Relaxed structures: CsInVCl6

Films of CsInVCl6 with (11-20) faces were cut to different thicknesses. Each has the bulk's composition, and bare surfaces. The in-plane lattice was held at the bulk's, and all atoms relaxed.

CsInVCl6 (P312), spin-polarized, not the ground state, relaxed in r2SCAN+rVV10:
{"group": "P312", "cell": {"a": 6.471, "c": 7.795}, "sites": [["Cl", "6l", 0.3263, 0.0278, 0.3177], ["Cs", "1c", "1/3", "2/3", 0], ["In", "1f", "2/3", "1/3", 0.5], ["V", "1b", 0, 0, 0.5]]}

The (11-20) surface of CsInVCl6 (P312), 6.5 Å film, spin-polarized, not the ground state, relaxed in r2SCAN:
18
Lattice="7.8921 0 0 0 11.302 0 0 0 18.7934" pbc="T T F"
Cl 2.002 2.993 6.098
Cl 2.465 7.676 7.353
Cl 1.75 11.088 7.688
Cl 5.019 0.285 7.92
In 3.15 1.902 7.86
Cs 0.291 5.308 8.168
V 3.597 9.546 8.158
Cl 4.74 3.864 8.254
Cl 5.677 8.196 8.718
Cl 2.215 2.545 10.076
Cl 3.152 9.515 10.539
V 4.295 3.895 10.635
Cs 7.601 10.959 10.625
Cl 2.873 5.936 10.874
In 4.742 7.553 10.933
Cl 6.142 5.437 11.105
Cl 5.427 2.025 11.44
Cl 5.89 8.644 12.695

The (11-20) surface of CsInVCl6 (P312), 6.5 Å film, spin-polarized, not the ground state, relaxed in PBEsol:
18
Lattice="7.6905 0 0 0 11.2598 0 0 0 18.7934" pbc="T T F"
Cl 1.795 3.006 6.149
Cl 2.448 7.675 7.294
Cl 1.695 10.972 7.684
In 3.019 1.894 7.862
Cl 4.88 0.229 7.988
Cs 0.319 5.347 8.201
V 3.509 9.502 8.165
Cl 4.605 3.866 8.308
Cl 5.534 8.177 8.673
Cl 2.157 2.547 10.12
Cl 3.085 9.496 10.486
V 4.182 3.873 10.629
Cs 7.371 10.977 10.592
Cl 2.811 5.859 10.805
In 4.671 7.524 10.932
Cl 5.996 5.342 11.11
Cl 5.243 2.045 11.499
Cl 5.896 8.636 12.644

The (11-20) surface of CsInVCl6 (P312), 6.5 Å film, spin-polarized, not the ground state, relaxed in r2SCAN+rVV10:
18
Lattice="7.7943 0 0 0 11.2045 0 0 0 18.7934" pbc="T T F"
Cl 1.932 2.977 6.101
Cl 2.476 7.564 7.417
Cl 1.733 10.967 7.659
Cl 4.992 0.31 7.907
In 3.097 1.894 7.854
Cs 0.271 5.239 8.22
V 3.596 9.463 8.158
Cl 4.639 3.885 8.258
Cl 5.672 8.123 8.736
Cl 2.122 2.521 10.058
Cl 3.155 9.487 10.535
V 4.198 3.86 10.635
Cs 7.523 10.841 10.573
Cl 2.802 5.912 10.886
In 4.697 7.496 10.939
Cl 6.061 5.365 11.135
Cl 5.318 1.962 11.376
Cl 5.862 8.579 12.692

The (11-20) surface of CsInVCl6 (P312), 9.8 Å film, spin-polarized, not the ground state, relaxed in r2SCAN (doubtful: the cell's symmetry or starting geometry may have kept it from a lower structure):
27
Lattice="7.8921 0 0 0 11.302 0 0 0 22.0438" pbc="T T F"
Cl 3.731 8.01 6.063
Cl 2.776 3.477 6.308
Cl 2.698 11.217 6.654
Cs 0.919 6.371 7.306
V 4.147 9.513 7.721
In 3.701 1.883 7.813
Cl 5.555 0.136 8.147
Cl 5.277 3.474 8.927
Cl 5.736 8.166 8.912
Cl 2.467 9.057 9.257
Cl 2.508 1.75 9.974
Cl 2.478 5.248 10.162
V 3.946 3.549 11.022
In 3.946 7.34 11.022
Cs 0 10.734 11.022
Cl 5.414 5.248 11.882
Cl 5.384 1.75 12.07
Cl 5.425 9.057 12.787
Cl 2.615 3.474 13.117
Cl 2.156 8.166 13.132
Cl 2.337 0.136 13.896
In 4.191 1.883 14.231
V 3.745 9.513 14.323
Cs 6.973 6.371 14.738
Cl 5.194 11.217 15.39
Cl 5.116 3.477 15.736
Cl 4.161 8.01 15.981

The (11-20) surface of CsInVCl6 (P312), 9.8 Å film, spin-polarized, not the ground state, relaxed in PBEsol:
27
Lattice="7.6905 0 0 0 11.2598 0 0 0 22.0438" pbc="T T F"
Cl 3.649 8.027 6.043
Cl 2.656 3.496 6.319
Cl 2.654 11.167 6.606
Cs 0.976 6.374 7.357
V 4.064 9.518 7.676
In 3.601 1.886 7.796
Cl 5.453 0.129 8.11
Cl 5.628 8.194 8.814
Cl 5.158 3.439 8.991
Cl 2.414 9.063 9.17
Cl 2.465 1.709 9.995
Cl 2.407 5.096 10.164
V 3.845 3.479 11.022
In 3.845 7.317 11.022
Cs 0 10.645 11.022
Cl 5.284 5.096 11.879
Cl 5.225 1.709 12.049
Cl 5.277 9.063 12.874
Cl 2.532 3.439 13.053
Cl 2.063 8.194 13.23
Cl 2.237 0.129 13.933
In 4.089 1.886 14.248
V 3.627 9.518 14.368
Cs 6.714 6.374 14.687
Cl 5.037 11.167 15.438
Cl 5.034 3.496 15.725
Cl 4.042 8.027 16.001

The (11-20) surface of CsInVCl6 (P312), 9.8 Å film, spin-polarized, not the ground state, relaxed in r2SCAN+rVV10 (doubtful: the cell's symmetry or starting geometry may have kept it from a lower structure):
27
Lattice="7.7943 0 0 0 11.2045 0 0 0 22.0438" pbc="T T F"
Cl 3.715 7.878 6.136
Cl 2.684 3.477 6.374
Cl 2.701 11.109 6.649
Cs 0.823 6.348 7.374
In 3.657 1.877 7.836
V 4.134 9.424 7.75
Cl 5.521 0.144 8.203
Cl 5.236 3.469 8.934
Cl 5.721 8.085 8.961
Cl 2.453 9.002 9.286
Cl 2.469 1.712 9.99
Cl 2.423 5.201 10.157
V 3.897 3.513 11.022
In 3.897 7.268 11.022
Cs 0 10.629 11.022
Cl 5.371 5.201 11.886
Cl 5.326 1.712 12.054
Cl 5.342 9.002 12.758
Cl 2.558 3.469 13.11
Cl 2.073 8.085 13.083
Cl 2.273 0.144 13.84
In 4.137 1.877 14.208
V 3.66 9.424 14.294
Cs 6.971 6.348 14.67
Cl 5.093 11.109 15.395
Cl 5.11 3.477 15.67
Cl 4.079 7.878 15.908

The (11-20) surface of CsInVCl6 (P312), 13.0 Å film, spin-polarized, not the ground state, relaxed in r2SCAN:
36
Lattice="7.8921 0 0 0 11.302 0 0 0 25.2942" pbc="T T F"
Cl 2.862 3.403 6.239
Cl 2.56 7.791 6.576
Cl 2.086 11.25 7.153
Cs 0.213 5.633 7.552
In 3.571 1.86 7.887
V 3.605 9.435 7.858
Cl 5.244 0.026 8.082
Cl 5.296 3.456 8.942
Cl 5.334 7.889 8.852
Cl 2.348 2.186 10.007
Cl 2.514 9.286 10.004
Cl 2.604 5.644 10.117
Cs 7.686 11.274 10.647
V 3.967 3.792 11.032
In 4.042 7.519 11.025
Cl 5.492 5.602 11.83
Cl 5.258 1.995 12.136
Cl 5.358 9.328 12.229
Cl 2.534 3.677 13.065
Cl 2.634 7.646 13.159
Cl 2.4 11.253 13.464
In 3.85 1.868 14.269
V 3.925 9.443 14.262
Cs 0.206 5.623 14.647
Cl 5.289 11.295 15.177
Cl 5.378 3.635 15.29
Cl 5.544 7.837 15.287
Cl 2.558 2.238 16.442
Cl 2.596 9.107 16.352
Cl 2.648 5.677 17.212
V 4.287 3.784 17.436
In 4.321 7.511 17.408
Cs 7.68 11.284 17.742
Cl 5.806 5.599 18.141
Cl 5.332 2.14 18.719
Cl 5.03 9.054 19.055

The (11-20) surface of CsInVCl6 (P312), 13.0 Å film, spin-polarized, not the ground state, relaxed in PBEsol:
36
Lattice="7.6905 0 0 0 11.2598 0 0 0 25.2942" pbc="T T F"
Cl 2.679 3.418 6.261
Cl 2.622 7.788 6.575
Cl 2.14 11.136 7.073
Cs 0.277 5.686 7.544
In 3.496 1.873 7.882
V 3.578 9.414 7.876
Cl 5.131 11.238 8.25
Cl 5.218 7.867 8.843
Cl 5.154 3.508 8.984
Cl 2.429 9.233 9.916
Cl 2.287 2.176 10.035
Cl 2.494 5.568 10.157
Cs 7.528 11.232 10.794
V 3.851 3.763 11.028
In 3.932 7.479 11.031
Cl 5.337 5.513 11.832
Cl 5.153 2.041 12.112
Cl 5.223 9.294 12.275
Cl 2.468 3.664 13.019
Cl 2.538 7.671 13.182
Cl 2.353 11.143 13.462
In 3.758 1.849 14.264
V 3.84 9.393 14.266
Cs 0.163 5.602 14.5
Cl 5.196 11.198 15.137
Cl 5.403 7.806 15.259
Cl 5.262 3.603 15.378
Cl 2.537 9.138 16.31
Cl 2.472 2.237 16.451
Cl 2.56 5.609 17.045
V 4.113 3.784 17.418
In 4.195 7.503 17.413
Cs 7.414 0.056 17.75
Cl 5.55 5.506 18.221
Cl 5.068 2.158 18.72
Cl 5.012 9.048 19.034

The (11-20) surface of CsInVCl6 (P312), 13.0 Å film, spin-polarized, not the ground state, relaxed in r2SCAN+rVV10:
36
Lattice="7.7943 0 0 0 11.2045 0 0 0 25.2942" pbc="T T F"
Cl 2.36 3.383 6.307
Cl 2.129 7.673 6.793
Cl 1.644 11.127 7.311
Cl 4.88 0.05 7.882
In 3.178 1.853 7.904
Cs 7.664 5.511 7.863
V 3.257 9.352 7.933
Cl 5.093 7.875 8.819
Cl 4.985 3.414 8.855
Cl 2.1 2.184 10.094
Cl 2.422 5.64 10.193
Cl 2.401 9.302 10.185
Cs 7.342 11.128 10.293
V 3.801 3.766 11.016
In 3.933 7.463 11.064
Cl 5.417 5.53 11.716
Cl 5.126 1.943 12.019
Cl 5.326 9.25 12.197
Cl 2.468 3.648 13.097
Cl 2.668 7.545 13.275
Cl 2.377 11.132 13.578
In 3.861 1.861 14.231
V 3.993 9.368 14.278
Cs 0.452 5.525 15.002
Cl 5.373 0.038 15.101
Cl 5.394 3.7 15.109
Cl 5.694 7.786 15.2
Cl 2.81 9.016 16.439
Cl 2.702 2.273 16.475
V 4.537 3.75 17.362
Cl 2.915 5.653 17.413
In 4.616 7.455 17.39
Cs 0.13 11.113 17.432
Cl 6.151 5.525 17.983
Cl 5.665 2.071 18.501
Cl 5.434 8.985 18.987
